Computed properties of AuAlC2N4 (C2/m)

The starting structure is that of SnCN2 (R-3m), with Sn replaced by equal parts of Au and Al in one ordered arrangement.

PBE: plane-wave DFT (VASP), gave the structure
HSE06: hybrid DFT (VASP), at the PBE geometry
PET-OMat-S: machine-learned potential, relaxed for itself

Computing times, on virtual CPUs of a shared server
Method | k-points | One run
PBE (VASP) | 8×8×4 | 2.8 min on 1 CPU
HSE06 (VASP) | 5×5×2 | 4.5 min on 6 CPUs
PET-OMat-S | n/a | under 1 s on 1 CPU
One run is the wall time to compute the 8-atom cell from scratch, at fixed geometry with those k-points, plus any analysis of its bands, orbitals and charges, which differs between methods.

The HSE06 k-mesh misses a band edge, which was reached by a step of 0.42 eV along the PBE bands. The formation energy's elemental references include diamond-cubic C.

The crystal is monoclinic (C2/m). Its primitive cell in JSON:
{"lattice_angstrom": [[4.8323, -1.5836, 0.7048], [4.8323, 1.5836, 0.7048], [-0.4707, 0.0, 6.355]], "species": ["C", "C", "N", "N", "N", "N", "Al", "Au"], "fractional": [[0.2053, 0.2053, 0.68], [0.7947, 0.7947, 0.32], [0.0726, 0.0726, 0.6812], [0.3269, 0.3269, 0.6686], [0.6731, 0.6731, 0.3314], [0.9274, 0.9274, 0.3188], [0.5, 0.5, 0.5], [0.0, 0.0, 0.0]]}

At 0 K, PBE finds no imaginary vibration at the zone centre.

Property | Method and value
Band gap (eV) | PBE gives 2.07, HSE06 gives 3.28
Formation energy (eV/atom) | PBE gives −0.111, PET-OMat-S gives −0.166
Volume per atom (Å³) | PBE gives 12.29, PET-OMat-S gives 12.26
Mean static permittivity | PBE gives 8.4
Bulk modulus (GPa) | PBE gives 89, PET-OMat-S gives 88

In PBE the gap is indirect; the valence edge is mainly Au d; the conduction edge is mainly Au d, C p and Au s. In GPAW, PBE gives a formation energy of −0.068 eV/atom.